Relaxed structures: PbTe

Hydrostatic pressure was applied to PbTe. The atoms and the lattice relaxed at each pressure.

PbTe (Fm-3m), at 6 GPa, relaxed in PBEsol (VASP):
{"group": "Fm-3m", "cell": {"a": 6.222}, "sites": [["Pb", "4b", 0, 0, 0.5], ["Te", "4a", 0, 0, 0]]}
